Relaxed structures from a DFT study of Cu on Hf's site in HfO2 (P42/nmc)

They can include metastable forms and reference structures, such as a clean host or a free molecule. Learned potentials proposed many of the starting structures, and made any amorphous part.

A periodic cell (1 Cu, 19 Hf and 40 O atoms, charge -1), relaxed in DD-RSH-CAM:
60
Lattice="3.5764 7.1528 -5.2019 3.5764 7.1528 5.2019 7.1528 -3.5764 -5.2019" pbc="T T T"
O 9.888 2.725 -8.131
O 8.074 4.477 -7.535
Hf 6.293 4.401 -6.533
Hf 9.85 4.487 -6.398
O 9.643 2.611 -5.581
O 6.322 2.673 -5.505
O 13.549 9.762 -5.538
O 6.222 6.117 -5.37
O 9.762 6.349 -5.441
O 4.392 4.311 -4.984
O 11.726 7.995 -4.969
O 7.926 0.818 -4.929
O 8.096 4.488 -4.886
O 7.868 8.036 -4.821
Hf 8.079 2.603 -3.986
Hf 4.462 6.105 -3.987
Hf 7.999 -0.944 -3.89
Hf 4.541 2.552 -3.898
Hf 11.587 6.198 -3.93
Hf 11.642 9.737 -3.858
Hf 8.053 9.861 -3.943
Hf 8.037 6.25 -3.828
O 2.683 2.89 -3.094
O 6.266 10.126 -3.07
O 6.313 2.709 -2.894
O 9.826 2.811 -2.941
O 9.828 9.946 -2.926
O 6.218 -0.81 -2.846
O 9.835 6.351 -2.845
O 6.201 6.552 -2.796
O 4.56 4.563 -2.372
O 8.064 0.97 -2.335
O 7.988 4.662 -2.279
O 11.592 8.15 -2.328
O 8.085 11.731 -2.346
O 4.427 1.109 -2.211
O 8.021 8.169 -2.207
O 4.485 8.325 -2.17
Cu 6.238 8.108 -1.773
Hf 6.282 0.91 -1.381
Hf 2.708 4.445 -1.413
Hf 9.82 4.355 -1.357
Hf 6.285 11.435 -1.326
Hf 2.683 0.794 -1.157
Hf 6.247 4.508 -1.193
Hf 9.817 7.932 -1.196
O 6.249 9.531 -0.539
O 2.643 2.693 -0.421
O 6.202 2.649 -0.269
O 9.896 6.092 -0.263
O 6.289 6.161 -0.044
O 4.412 4.496 0.225
O 8.104 4.338 0.253
O 1.018 0.829 0.373
O 8.374 7.936 0.433
O 4.139 7.985 0.413
Hf 8.027 6.124 1.267
Hf 4.58 6.246 1.354
O 6.332 6.332 2.464
O 4.524 8.117 2.931

A periodic cell (1 Cu, 19 Hf and 40 O atoms, charge +1), relaxed in DD-RSH-CAM:
60
Lattice="3.5764 7.1528 -5.2019 3.5764 7.1528 5.2019 7.1528 -3.5764 -5.2019" pbc="T T T"
O 9.947 5.969 -8.065
O 9.915 2.908 -8.047
O 7.945 4.482 -7.589
Hf 6.194 4.47 -6.511
Hf 9.636 4.506 -6.474
O 6.248 2.677 -5.518
O 6.21 6.263 -5.522
O 13.464 9.805 -5.506
O 9.862 2.707 -5.442
O 9.886 6.301 -5.447
O 8.073 0.988 -5.041
O 4.466 4.424 -5.048
O 8.068 4.513 -4.993
O 11.73 8.05 -5.008
O 8.01 8.063 -5.039
Hf 8.032 -0.756 -4.033
Hf 4.446 6.165 -4.031
Hf 4.45 2.714 -3.939
Hf 8.022 2.725 -3.928
Hf 11.601 6.378 -3.866
Hf 7.973 9.765 -3.882
Hf 11.657 9.861 -3.946
Hf 7.974 6.344 -3.847
O 6.172 6.074 -2.956
O 6.183 10.033 -2.97
O 2.675 2.525 -2.927
O 9.788 2.575 -2.876
O 6.231 2.811 -2.921
O 9.833 6.331 -2.869
O 9.837 9.79 -2.933
O 8.017 8.06 -2.475
O 4.565 0.805 -2.417
O 7.922 0.915 -2.425
O 4.355 4.422 -2.434
O 8.084 4.498 -2.359
O 11.693 8.07 -2.438
O 8.051 11.623 -2.41
Hf 9.774 8.08 -1.451
Hf 2.705 0.885 -1.397
Hf 6.204 4.505 -1.433
Hf 6.179 11.559 -1.416
Hf 6.251 0.926 -1.265
Hf 2.675 4.514 -1.261
Hf 9.811 4.484 -1.254
O 4.687 8.001 -1.012
Cu 6.486 8.012 -0.653
O 2.635 2.69 -0.342
O 6.37 2.703 -0.317
O 6.41 6.245 -0.265
O 9.872 6.326 -0.284
O 6.344 9.778 -0.292
O 4.502 4.443 0.181
O 8.053 8.031 0.198
O 8.179 4.464 0.259
O 4.416 8.027 0.397
O 0.909 0.91 0.457
Hf 8.084 6.194 1.315
Hf 4.424 6.099 1.356
O 6.249 6.295 2.294
O 4.416 8.006 2.908

A periodic cell (1 Cu, 19 Hf and 40 O atoms, charge +3, net moment 4 μB), relaxed in DD-RSH-CAM:
60
Lattice="3.5764 7.1528 -5.2019 3.5764 7.1528 5.2019 7.1528 -3.5764 -5.2019" pbc="T T T"
O 9.723 2.65 -8.023
O 8.012 4.511 -7.637
Hf 9.782 4.434 -6.607
Hf 6.293 4.363 -6.522
Hf 9.877 7.883 -6.36
O 6.125 6.17 -5.666
O 10.188 2.823 -5.411
O 13.304 9.961 -5.423
O 6.25 2.708 -5.349
O 9.961 6.099 -5.274
O 8.059 4.402 -5.036
O 8.125 7.934 -4.921
O 11.759 7.998 -4.884
O 8.304 0.968 -4.837
Hf 4.346 6.223 -3.953
Hf 11.569 9.947 -3.974
Hf 8.112 -0.884 -3.926
Hf 8.096 6.148 -3.93
Hf 8.027 9.715 -3.898
Hf 4.624 -0.783 -3.789
Hf 4.534 2.674 -3.783
Hf 8.02 2.694 -3.807
Hf 11.513 6.486 -3.544
O 6.25 6.312 -3.128
O 9.827 2.608 -2.785
O 2.709 2.687 -2.847
O 6.262 2.783 -2.775
O 9.83 9.802 -2.81
O 6.265 9.904 -2.835
O 6.345 -0.921 -2.7
O 9.709 6.338 -2.655
O 8.069 4.469 -2.387
O 4.491 4.554 -2.353
O 4.412 7.927 -2.438
O 8.091 11.721 -2.369
O 4.544 0.872 -2.261
O 7.994 0.946 -2.285
O 7.99 8.094 -2.333
O 11.589 7.98 -2.146
Cu 6.198 7.829 -1.938
Hf 2.63 0.86 -1.379
Hf 6.235 11.772 -1.364
Hf 6.273 4.327 -1.309
Hf 9.843 4.589 -1.257
Hf 2.731 4.503 -1.223
Hf 9.659 8.09 -1.22
O 5.917 6.424 -0.637
O 5.966 9.105 -0.518
O 2.754 2.628 -0.251
O 6.36 2.591 -0.219
O 9.903 6.312 -0.104
O 0.906 0.901 0.179
O 7.857 4.661 0.205
O 5.088 8.617 0.249
O 7.694 11.472 0.233
O 4.586 4.383 0.255
O 8.162 8.083 0.35
Hf 4.453 6.097 1.366
O 6.283 6.482 2.075
O 4.374 8.105 2.741

A periodic cell (1 Cu, 19 Hf and 40 O atoms, charge -4, net moment 1 μB), relaxed in DD-RSH-CAM:
60
Lattice="3.5764 7.1528 -5.2019 3.5764 7.1528 5.2019 7.1528 -3.5764 -5.2019" pbc="T T T"
O 9.877 2.502 -8.048
O 8.231 4.412 -7.578
Hf 6.468 4.55 -6.563
Hf 9.941 4.342 -6.423
O 10.229 6.26 -5.82
O 9.622 2.548 -5.503
O 6.451 2.83 -5.504
O 13.39 9.941 -5.461
O 6.14 6.265 -5.368
O 8.2 7.829 -5.097
O 7.949 0.761 -4.981
O 8.124 4.619 -4.983
O 11.73 8.087 -4.909
O 4.261 4.521 -4.652
Hf 11.555 6.186 -4.113
Hf 4.425 6.502 -3.996
Hf 8.07 9.603 -3.996
Hf 8.034 2.69 -3.924
Hf 11.613 9.84 -3.891
Hf 8.279 -0.881 -3.729
Hf 4.286 2.744 -3.717
Hf 7.793 6.26 -3.727
O 6.279 -0.594 -3.143
O 9.793 5.972 -3.145
O 6.243 2.549 -2.96
O 9.828 2.828 -2.96
O 2.439 2.712 -2.766
O 6.013 5.919 -2.804
O 9.771 10.033 -2.847
O 6.483 10.19 -2.804
O 8.165 8.002 -2.528
O 4.334 8.106 -2.526
O 11.416 8.122 -2.375
O 8.152 0.97 -2.332
O 4.353 1.058 -2.32
O 7.923 4.408 -2.335
O 4.366 4.073 -1.978
O 8.13 12.036 -1.979
Hf 6.24 0.912 -1.492
Hf 9.831 4.467 -1.49
Hf 2.45 4.404 -1.364
Cu 6.232 8.054 -1.3
Hf 2.671 0.903 -1.194
Hf 9.706 8.188 -1.219
Hf 6.168 4.544 -1.122
Hf 6.33 11.562 -1.119
O 9.421 6.271 -0.618
O 6.261 2.589 -0.257
O 2.779 2.692 -0.165
O 6.262 6.299 -0.111
O 6.237 9.806 -0.111
O 0.72 1.125 0.106
O 7.922 4.442 0.291
O 4.22 7.878 0.339
O 8.276 8.229 0.34
O 4.662 4.435 0.549
Hf 8.095 6.345 1.086
Hf 4.633 6.212 1.485
O 6.48 6.244 2.436
O 4.566 7.898 2.881

A periodic cell (20 Hf and 40 O atoms), relaxed in HSE06:
60
Lattice="3.5764 7.1528 -5.2019 3.5764 7.1528 5.2019 7.1528 -3.5764 -5.2019" pbc="T T T"
O 9.835 2.692 -8.087
O 8.055 4.486 -7.546
Hf 6.256 4.457 -6.533
Hf 9.833 4.458 -6.494
O 6.267 2.686 -5.49
O 9.834 2.661 -5.485
O 6.261 6.234 -5.489
O 9.835 6.268 -5.489
O 13.42 9.841 -5.486
O 8.025 0.883 -4.944
O 4.452 4.456 -4.94
O 8.075 4.465 -4.944
O 8.018 8.038 -4.944
O 11.647 8.04 -4.942
Hf 8.049 -0.906 -3.918
Hf 4.471 2.665 -3.906
Hf 8.05 2.67 -3.922
Hf 4.468 6.245 -3.917
Hf 8.046 6.249 -3.91
Hf 11.624 6.245 -3.916
Hf 8.043 9.827 -3.918
Hf 11.621 9.825 -3.909
O 6.258 -0.862 -2.889
O 2.679 2.714 -2.878
O 6.263 2.695 -2.888
O 9.834 2.72 -2.889
O 6.255 6.293 -2.889
O 9.839 6.272 -2.889
O 6.259 9.845 -2.88
O 9.832 9.87 -2.889
O 4.467 0.92 -2.344
O 8.06 0.912 -2.341
O 4.478 4.489 -2.341
O 8.043 4.494 -2.343
O 4.459 8.072 -2.344
O 8.053 8.063 -2.34
O 11.616 8.073 -2.343
O 8.034 11.646 -2.338
Hf 2.685 0.884 -1.295
Hf 6.262 0.884 -1.334
Hf 2.682 4.461 -1.329
Hf 6.262 4.455 -1.299
Hf 9.84 4.455 -1.335
Hf 6.255 8.036 -1.339
Hf 9.835 8.029 -1.296
Hf 6.258 11.608 -1.286
O 2.691 2.691 -0.277
O 6.254 2.658 -0.286
O 9.84 6.231 -0.285
O 6.26 6.267 -0.286
O 6.258 9.808 -0.279
O 0.927 0.886 0.254
O 4.502 4.467 0.262
O 8.016 4.462 0.258
O 4.437 8.04 0.256
O 8.084 8.038 0.259
Hf 8.048 6.245 1.286
Hf 4.471 6.251 1.289
O 6.262 6.271 2.315
O 4.48 8.065 2.855

A periodic cell (20 Hf and 40 O atoms), relaxed in DD-RSH-CAM:
60
Lattice="3.5764 7.1528 -5.2019 3.5764 7.1528 5.2019 7.1528 -3.5764 -5.2019" pbc="T T T"
O 9.848 2.66 -8.08
O 8.043 4.422 -7.529
Hf 6.25 4.466 -6.513
Hf 9.827 4.468 -6.49
O 6.292 2.682 -5.485
O 9.8 2.67 -5.481
O 6.23 6.253 -5.487
O 9.868 6.263 -5.479
O 13.447 9.839 -5.481
O 8.045 0.868 -4.933
O 4.465 4.45 -4.932
O 8.059 4.487 -4.932
O 8.047 8.024 -4.93
O 11.635 8.065 -4.93
Hf 8.034 -0.895 -3.866
Hf 4.457 2.68 -3.876
Hf 8.038 2.681 -3.941
Hf 4.458 6.264 -3.942
Hf 8.038 6.26 -3.87
Hf 11.609 6.257 -3.941
Hf 8.034 9.829 -3.939
Hf 11.614 9.832 -3.869
O 6.224 -0.894 -2.877
O 6.271 2.649 -2.882
O 2.65 2.682 -2.884
O 9.804 2.67 -2.881
O 9.842 6.24 -2.875
O 6.227 6.26 -2.881
O 6.27 9.816 -2.879
O 9.804 9.829 -2.879
O 8.043 0.836 -2.327
O 4.451 0.914 -2.331
O 4.47 4.417 -2.331
O 8.029 4.489 -2.328
O 8.04 8.001 -2.332
O 4.451 8.066 -2.332
O 11.608 8.069 -2.331
O 8.035 11.65 -2.334
Hf 2.664 0.892 -1.3
Hf 6.246 0.898 -1.314
Hf 2.672 4.463 -1.314
Hf 6.243 4.472 -1.294
Hf 9.817 4.469 -1.311
Hf 6.244 8.04 -1.313
Hf 9.823 8.047 -1.299
Hf 6.252 11.622 -1.298
O 2.729 2.682 -0.282
O 6.234 2.678 -0.28
O 6.277 6.261 -0.279
O 9.804 6.252 -0.277
O 6.23 9.825 -0.28
O 0.909 0.916 0.268
O 4.484 4.485 0.267
O 8.046 4.45 0.273
O 4.456 8.025 0.267
O 8.051 8.063 0.266
Hf 4.464 6.254 1.33
Hf 8.038 6.258 1.265
O 6.268 6.243 2.317
O 4.462 8.001 2.873

A periodic cell (1 Cu, 19 Hf and 40 O atoms, charge +1), relaxed in HSE06:
60
Lattice="3.5764 7.1528 -5.2019 3.5764 7.1528 5.2019 7.1528 -3.5764 -5.2019" pbc="T T T"
O 10.024 2.951 -7.981
O 9.939 6.038 -7.999
O 8.013 4.504 -7.601
Hf 9.643 4.554 -6.418
O 6.628 2.713 -5.723
O 6.064 6.185 -5.73
O 9.78 2.739 -5.359
O 9.877 6.365 -5.36
O 13.538 9.754 -5.405
O 4.618 4.25 -5.095
O 8.065 0.897 -4.987
O 8.11 4.607 -4.95
O 11.524 8.258 -5.017
O 7.863 7.984 -4.911
O 4.688 8.041 -4.679
Hf 4.551 6.06 -4.117
Hf 7.941 2.767 -4.004
Hf 8.033 9.846 -3.985
Hf 8.061 -0.809 -3.914
Hf 4.271 2.616 -3.853
Hf 11.646 6.521 -3.944
Hf 8.132 6.302 -3.771
Hf 11.792 9.942 -3.795
O 9.843 9.947 -3.073
O 6.188 2.747 -2.97
O 6.221 6.116 -2.978
O 9.649 2.636 -2.778
O 9.938 6.238 -2.76
O 6.179 9.716 -2.75
O 2.555 2.522 -2.709
O 4.329 4.427 -2.505
O 7.888 11.592 -2.489
O 7.952 0.827 -2.387
O 8.028 4.501 -2.378
O 11.729 8.156 -2.433
O 4.405 0.721 -2.342
O 8.139 8.044 -2.35
Cu 6.424 8.104 -1.564
Hf 9.72 11.558 -1.5
Hf 6.151 4.472 -1.443
Hf 6.199 0.909 -1.33
Hf 9.753 4.381 -1.312
Hf 6.142 11.54 -1.32
Hf 2.629 0.959 -1.184
Hf 2.713 4.574 -1.235
Hf 9.879 7.986 -1.245
O 4.594 8.064 -1.007
O 5.888 2.68 -0.455
O 6.62 6.402 -0.476
O 2.739 2.804 -0.179
O 9.928 6.156 -0.219
O 6.17 9.984 -0.015
O 4.528 4.645 0.096
O 8.08 4.384 0.177
O 4.471 8.086 0.416
O 8.457 8.115 0.357
Hf 8.141 6.248 1.231
Hf 4.269 6.223 1.421
O 6.233 6.047 1.876
O 4.434 7.741 2.989

A periodic cell (1 Cu, 19 Hf and 40 O atoms, charge -1), relaxed in HSE06:
60
Lattice="3.5764 7.1528 -5.2019 3.5764 7.1528 5.2019 7.1528 -3.5764 -5.2019" pbc="T T T"
O 9.89 2.721 -8.116
O 8.059 4.427 -7.551
Hf 6.312 4.426 -6.518
Hf 9.849 4.513 -6.405
O 9.64 2.627 -5.576
O 6.31 2.699 -5.486
O 13.51 9.772 -5.518
O 6.213 6.136 -5.368
O 9.75 6.368 -5.431
O 4.36 4.329 -4.993
O 11.725 8.002 -4.981
O 7.926 0.842 -4.939
O 8.083 4.506 -4.893
O 7.861 8.056 -4.82
Hf 8.087 2.626 -3.975
Hf 4.448 6.114 -3.993
Hf 7.996 -0.923 -3.886
Hf 4.542 2.572 -3.899
Hf 11.59 6.223 -3.93
Hf 11.648 9.75 -3.862
Hf 8.067 9.887 -3.943
Hf 8.048 6.275 -3.818
O 2.684 2.812 -3.076
O 6.276 10.147 -3.087
O 6.318 2.711 -2.882
O 9.833 2.737 -2.913
O 9.826 9.827 -2.89
O 6.206 -0.867 -2.827
O 9.849 6.345 -2.842
O 6.185 6.493 -2.769
O 8.038 0.923 -2.35
O 4.55 4.528 -2.391
O 11.626 8.107 -2.353
O 8.123 11.696 -2.365
O 8.005 4.636 -2.297
O 4.448 1.083 -2.218
O 8.014 8.092 -2.214
O 4.486 8.322 -2.175
Cu 6.241 8.075 -1.747
Hf 6.285 0.933 -1.363
Hf 2.715 4.462 -1.399
Hf 6.287 11.448 -1.355
Hf 9.825 4.369 -1.334
Hf 2.689 0.82 -1.175
Hf 6.252 4.539 -1.209
Hf 9.828 7.975 -1.219
O 6.266 9.539 -0.557
O 2.631 2.704 -0.421
O 6.21 2.673 -0.259
O 9.893 6.116 -0.263
O 6.284 6.195 -0.051
O 8.089 4.364 0.249
O 4.421 4.513 0.213
O 0.989 0.839 0.368
O 4.129 8 0.413
O 8.385 7.954 0.425
Hf 8.031 6.153 1.258
Hf 4.587 6.269 1.36
O 6.345 6.33 2.469
O 4.512 8.068 2.928

A periodic cell (1 Cu, 19 Hf and 40 O atoms, charge -2, net moment 1 μB), relaxed in HSE06:
60
Lattice="3.5764 7.1528 -5.2019 3.5764 7.1528 5.2019 7.1528 -3.5764 -5.2019" pbc="T T T"
O 9.821 2.424 -8.191
O 8.121 4.332 -7.527
Hf 6.295 4.505 -6.545
Hf 9.861 4.594 -6.413
O 6.472 2.726 -5.579
O 9.762 2.702 -5.561
O 6.306 6.277 -5.54
O 9.774 6.414 -5.476
O 13.488 9.845 -5.508
O 11.555 8.15 -4.96
O 8.051 0.869 -4.901
O 4.569 4.446 -4.929
O 8.114 4.546 -4.913
O 7.962 8.126 -4.876
Hf 8.031 2.739 -3.966
Hf 4.464 6.272 -3.922
Hf 8.056 6.341 -3.886
Hf 11.623 6.376 -3.948
Hf 11.589 9.909 -3.886
Hf 8.025 9.96 -3.927
Hf 8.051 -0.879 -3.836
Hf 4.363 2.711 -3.834
O 6.254 2.529 -2.965
O 6.241 5.985 -2.99
O 6.241 -0.905 -2.862
O 9.829 2.654 -2.943
O 9.856 6.084 -2.891
O 9.797 9.815 -2.921
O 2.593 2.621 -2.765
O 6.274 9.763 -2.804
O 8.079 0.803 -2.294
O 4.407 0.859 -2.299
O 4.447 4.316 -2.275
O 8.014 4.331 -2.298
O 4.395 7.922 -2.328
O 8.076 7.851 -2.287
O 11.55 7.981 -2.341
O 8.032 11.556 -2.307
Cu 6.249 8.054 -1.616
Hf 6.259 1.024 -1.359
Hf 9.823 4.442 -1.391
Hf 2.614 4.518 -1.33
Hf 6.232 4.656 -1.271
Hf 6.278 11.565 -1.252
Hf 2.684 0.987 -1.188
Hf 9.783 8.044 -1.239
O 6.176 2.765 -0.321
O 9.868 6.192 -0.281
O 6.273 6.473 -0.336
O 2.719 2.777 -0.197
O 6.233 9.92 -0.078
O 1.015 0.923 0.321
O 7.998 4.51 0.255
O 4.51 4.589 0.28
O 4.193 8.138 0.385
O 8.334 8.129 0.371
Hf 8.058 6.341 1.239
Hf 4.493 6.379 1.295
O 6.302 6.066 2.23
O 4.531 7.836 2.956

A periodic cell (1 Cu, 19 Hf and 40 O atoms, charge -2, net moment 1 μB), relaxed in DD-RSH-CAM:
60
Lattice="3.5764 7.1528 -5.2019 3.5764 7.1528 5.2019 7.1528 -3.5764 -5.2019" pbc="T T T"
O 9.82 2.429 -8.191
O 8.119 4.338 -7.521
Hf 6.293 4.504 -6.541
Hf 9.866 4.583 -6.417
O 6.456 2.725 -5.576
O 9.76 2.698 -5.563
O 6.299 6.275 -5.533
O 9.783 6.404 -5.485
O 13.486 9.844 -5.519
O 8.052 0.867 -4.898
O 4.553 4.448 -4.918
O 8.108 4.544 -4.912
O 7.966 8.121 -4.882
O 11.568 8.141 -4.95
Hf 8.03 2.736 -3.969
Hf 4.459 6.276 -3.92
Hf 8.054 6.339 -3.888
Hf 11.623 6.366 -3.945
Hf 8.023 9.945 -3.922
Hf 11.591 9.902 -3.886
Hf 8.053 -0.881 -3.838
Hf 4.375 2.708 -3.833
O 6.257 2.531 -2.963
O 6.238 6.015 -2.979
O 6.237 -0.9 -2.873
O 9.832 2.666 -2.949
O 9.853 6.085 -2.9
O 9.801 9.826 -2.924
O 2.6 2.63 -2.778
O 6.271 9.78 -2.819
O 8.078 0.809 -2.291
O 4.411 0.867 -2.298
O 4.453 4.324 -2.268
O 8.012 4.345 -2.298
O 4.396 7.935 -2.335
O 8.08 7.872 -2.302
O 11.547 7.978 -2.332
O 8.032 11.56 -2.299
Cu 6.251 8.053 -1.58
Hf 6.26 1.015 -1.357
Hf 9.82 4.444 -1.391
Hf 2.615 4.515 -1.333
Hf 6.237 4.649 -1.264
Hf 6.275 11.565 -1.257
Hf 2.686 0.976 -1.194
Hf 9.777 8.047 -1.242
O 6.19 2.758 -0.324
O 9.857 6.197 -0.293
O 6.274 6.453 -0.322
O 2.718 2.769 -0.211
O 6.235 9.91 -0.098
O 1.011 0.924 0.319
O 8.004 4.503 0.266
O 4.507 4.577 0.292
O 4.202 8.129 0.383
O 8.323 8.123 0.371
Hf 8.053 6.332 1.237
Hf 4.502 6.368 1.296
O 6.304 6.082 2.246
O 4.527 7.852 2.95
